Relaxed structures: NaH3SO5

In NaH3SO5, a fraction x of the S atoms was replaced by Se. Every composition used one cell of 20 atoms with 2 of these sites, and the atoms and the lattice relaxed.

NaH3SO5 (Cc), relaxed in r2SCAN (our DFT code):
{"group": "Cc", "cell": {"a": 7.777, "b": 7.725, "c": 7.97, "beta": 117.2}, "sites": [["H", "4a", 0.1347, 0.0402, 0.4967], ["H", "4a", 0.1755, 0.3013, 0.2806], ["H", "4a", 0.4644, 0.2599, 0.698], ["Na", "4a", 0.0177, 0.4731, 0.4934], ["O", "4a", 0.0447, 0.3431, 0.242], ["O", "4a", 0.0884, 0.1796, 0.6279], ["O", "4a", 0.1776, 0.032, 0.9181], ["O", "4a", 0.3582, 0.4816, 0.6552], ["O", "4a", 0.4283, 0.2415, 0.3167], ["S", "4a", 0.0002, 0.1182, 0.7445]]}

NaH3SO5 (Cc), relaxed in r2SCAN+D4 (our DFT code):
{"group": "Cc", "cell": {"a": 7.74, "b": 7.694, "c": 7.914, "beta": 117.46}, "sites": [["H", "4a", 0.1357, 0.0416, 0.4985], ["H", "4a", 0.1757, 0.3007, 0.2809], ["H", "4a", 0.463, 0.2605, 0.6965], ["Na", "4a", 0.0168, 0.4727, 0.4931], ["O", "4a", 0.0441, 0.3428, 0.2417], ["O", "4a", 0.0899, 0.1811, 0.6283], ["O", "4a", 0.1786, 0.0323, 0.92], ["O", "4a", 0.3577, 0.4819, 0.6529], ["O", "4a", 0.4277, 0.2406, 0.3167], ["S", "4a", 0.0005, 0.1188, 0.7446]]}

NaH3SO5 (Cc), relaxed in LDA (CP2K):
{"group": "Cc", "cell": {"a": 7.522, "b": 7.588, "c": 7.695, "beta": 115.56}, "sites": [["H", "4a", 0.1333, 0.0547, 0.5123], ["H", "4a", 0.1823, 0.2988, 0.2754], ["H", "4a", 0.4623, 0.2663, 0.6953], ["Na", "4a", 0.0161, 0.4728, 0.4899], ["O", "4a", 0.0455, 0.3417, 0.2386], ["O", "4a", 0.0951, 0.1773, 0.6242], ["O", "4a", 0.1768, 0.0326, 0.9252], ["O", "4a", 0.3602, 0.4704, 0.6545], ["O", "4a", 0.4165, 0.2417, 0.3098], ["S", "4a", 0.0016, 0.1122, 0.7476]]}

Na2H6SeSO10 (P1), relaxed in r2SCAN+D4 (our DFT code):
20
Lattice="3.911 -3.8797 -0.005 3.9496 3.9185 -0.0006 -3.6656 -0.0134 7.1034" pbc="T T T"
H 1.115 -0.356 0.063
O 4.185 2.481 0.926
O 6.232 0.168 1.065
H 2.987 -2 1.381
O 3.425 -1.2 1.716
S 3.08 3 1.738
H 4.294 -1.506 2.028
O 2.243 1.942 2.28
O -0.111 -0.231 2.945
Na 2.231 -0.169 3.447
H -0.726 0.35 3.499
O 2.384 -2.441 4.353
O 4.26 -0.259 4.59
H 1.027 1.972 4.949
Se 1.145 -2.968 5.275
O 1.527 1.195 5.262
H 2.389 1.562 5.53
O 0.197 -1.766 5.802
O -1.935 0.24 6.655
Na 0.462 0.233 7.092

Na2H6SeSO10 (P1), relaxed in LDA (CP2K):
20
Lattice="3.8066 -3.8374 0.0614 3.8283 3.8596 0.0681 -3.4379 -0.0041 6.9753" pbc="T T T"
H 1.028 -0.462 0.166
O 4.13 2.46 0.968
O 6.109 0.249 1.165
H 2.923 -2.029 1.423
O 3.374 -1.202 1.747
S 3.014 3.005 1.791
H 4.279 -1.504 2.036
O 2.129 1.927 2.231
O -0.097 -0.244 2.956
Na 2.216 -0.148 3.432
H -0.721 0.454 3.544
O 2.46 -2.428 4.317
O 4.22 -0.352 4.626
H 1.079 1.989 4.916
O 1.592 1.189 5.224
Se 1.211 -2.985 5.27
H 2.478 1.561 5.496
O 0.241 -1.749 5.72
O -1.774 0.217 6.594
Na 0.577 0.228 7.02

NaH3SeO5 (Cc), relaxed in PBEsol (our DFT code):
{"group": "Cc", "cell": {"a": 7.98, "b": 7.933, "c": 8.132, "beta": 115.13}, "sites": [["H", "4a", 0.1414, 0.0518, 0.5051], ["H", "4a", 0.1758, 0.3059, 0.2788], ["H", "4a", 0.4692, 0.2525, 0.7001], ["Na", "4a", 0.0192, 0.4738, 0.4919], ["O", "4a", 0.0483, 0.3493, 0.2411], ["O", "4a", 0.0913, 0.1803, 0.6126], ["O", "4a", 0.1868, 0.0282, 0.9295], ["O", "4a", 0.3533, 0.4533, 0.6534], ["O", "4a", 0.4071, 0.2383, 0.3158], ["Se", "4a", 0.4971, 0.3908, 0.2448]]}

NaH3SeO5 (Cc), relaxed in r2SCAN+D4 (our DFT code):
{"group": "Cc", "cell": {"a": 7.973, "b": 7.897, "c": 8.08, "beta": 117.18}, "sites": [["H", "4a", 0.1478, 0.0496, 0.503], ["H", "4a", 0.171, 0.3048, 0.284], ["H", "4a", 0.463, 0.2504, 0.6955], ["Na", "4a", 0.0179, 0.4745, 0.4919], ["O", "4a", 0.0438, 0.3489, 0.2415], ["O", "4a", 0.0933, 0.1884, 0.6165], ["O", "4a", 0.1914, 0.0283, 0.931], ["O", "4a", 0.3492, 0.4641, 0.644], ["O", "4a", 0.4143, 0.2342, 0.3221], ["Se", "4a", 0.4979, 0.3834, 0.2435]]}
